RuInPb (Imma)

This crystal was built from RuSn2 (I4/mcm) by replacing Sn by In, then replacing 50% of the In by Pb in an ordered pattern.

Structure relaxed by r2SCAN in our DFT code. Relaxed separately: the hybrid HSE06 (our DFT code) and PBEsol (our DFT code).

Computing times, on virtual CPUs of a shared Intel Xeon server
Method | k-points | One run
r2SCAN (our DFT code) | 8×8×8 | 2.7 min on 1 CPU
r2SCAN (VASP) | 8×8×8 | not given
PBEsol (our DFT code) | 8×8×8 | 86 s on 1 CPU
r2SCAN+SOC (our DFT code) | 8×8×8 | 4.7 min on 2 CPUs
HSE06 (our DFT code) | 7×7×7 | 1.8 min on 6 CPUs
PBEsol+DMFT (w2dynamics) | 8×8×8 | not given
One run is the wall time to compute the 6-atom cell from scratch, at fixed geometry with those k-points, plus any analysis of its bands, orbitals and charges, which differs between methods. DMFT's k-points and times are for primitive cells, which can have fewer atoms, and one run covers its bands and all the iterations of its loop.

A machine-learned potential finds that this structure, once disturbed, distorts and gains at least 97 meV per atom. HSE06 tends to make a metal's bands too wide and its moments too large, so a GGA is often nearer to measurement. The density of states is a broadened average over interpolated bands, and can be 20% or more from the value at the Fermi level itself.

The crystal is orthorhombic (Imma). Its primitive cell in extended XYZ format, in Å:
6
Lattice="3.2696 -3.2927 -3.1383 -3.2696 -3.2927 -3.1383 -3.2696 3.2927 -3.1383" pbc="T T T"
Ru 0 0 -4.708
Ru 0 0 -1.569
Pb -1.635 1.646 -3.138
Pb -1.635 -1.646 -3.138
In 1.635 -1.646 -3.138
In -1.635 -1.646 -6.277

Property | Method and value
Formation energy (eV/atom) | r2SCAN gives 0.163, HSE06 gives 0.135, PBEsol gives 0.231
Volume per atom (Å³) | r2SCAN gives 22.52, HSE06 gives 22.23, PBEsol gives 22.13
Bulk modulus (GPa) | PBEsol gives 100
Density of states within 0.4 eV of E_F (states/eV per atom) | r2SCAN gives 0.66, HSE06 gives 0.55, PBEsol gives 0.71
Shear modulus (GPa) | PBEsol gives 38
Debye temperature from elasticity (K) | PBEsol gives 224

It has no band gap in r2SCAN. It has none in HSE06 either. GAM in the program VASP disagrees on the volume per atom, giving 24.16 Å³. Dynamical mean-field theory (PBEsol+DMFT in w2dynamics; U = 4.7 eV and J = 0.62 eV on Ru d) describes the paramagnet at 600 K. Such results depend on U and J. The paramagnet is a Fermi liquid. It has a mass enhancement of 1.2 and no large unscreened d moment.

At 0 K, PBEsol finds it unstable, with imaginary vibration at the zone centre (down to 35i cm⁻¹). In r2SCAN it is unstable against its elements.